Computed properties of Co3Cu (Imm2)

This crystal was built from Ni3Cu (Imm2) by replacing Ni by Co.

Method
Structure relaxed by PBEsol in the program VASP. Also run on that structure: r2SCAN (VASP) and r2SCAN-L (VASP). Relaxed separately: the machine-learned potential MACE-MPA-0.

Computing times, on virtual CPUs of a shared Intel Xeon server
Method | k-points | One run
PBEsol (VASP) | 15×15×15 | not given
r2SCAN (VASP) | 15×15×15 | not given
r2SCAN-L (VASP) | 15×15×15 | not given
MACE-MPA-0 | n/a | under 1 s on 1 CPU
PBEsol+DMFT (w2dynamics) | 14×14×14 | 12 min on 8 CPUs
One run is the wall time to compute the 4-atom cell from scratch, at fixed geometry with those k-points, plus any analysis of its bands, orbitals and charges, which differs between methods. DMFT's k-points and times are for primitive cells, which can have fewer atoms, and one run covers its bands and all the iterations of its loop.

r2SCAN-L is an orbital-free form of r2SCAN, which takes the density's Laplacian in place of the kinetic energy density. The density of states is a broadened average over interpolated bands, and can be 20% or more from the value at the Fermi level itself. The spins were started parallel, and another order may lie lower.

Structure
The crystal is orthorhombic (Imm2). Its primitive cell in JSON:
{"lattice_angstrom": [[-2.4776, 0.0, 0.0], [0.0, 0.0, -4.2566], [1.2388, -4.0191, -2.1283]], "species": ["Co", "Co", "Co", "Cu"], "fractional": [[0.0, 0.9918, 0.0], [0.2533, 0.0813, 0.5066], [0.7467, 0.5878, 0.4934], [0.5, 0.4906, 0.0]]}

Properties
Property | Method and value
Formation energy (eV/atom) | PBEsol gives 0.120, MACE-MPA-0 gives 0.113
Spin moment per atom (μB) | PBEsol gives 1.19, r2SCAN gives 1.35, r2SCAN-L gives 1.22
Volume per atom (Å³) | PBEsol gives 10.60, MACE-MPA-0 gives 11.15
Bulk modulus (GPa) | MACE-MPA-0 gives 179
Density of states within 0.4 eV of E_F (states/eV per atom) | PBEsol gives 1.08, r2SCAN gives 0.79, r2SCAN-L gives 0.94

It has no band gap in PBEsol, and the states at the Fermi level are mainly Co d. Dynamical mean-field theory (PBEsol+DMFT in w2dynamics; U = 7.3 eV and J = 0.88 eV on Co d) describes the paramagnet at 600 K. Such results depend on U and J. The paramagnet is a Fermi liquid. It has a mass enhancement of 2.2 and unscreened d moments of up to 0.8 μB.

Stability
At 0 K, MACE-MPA-0 finds no imaginary vibration in a supercell of 64 atoms. In PBEsol it is unstable against its elements.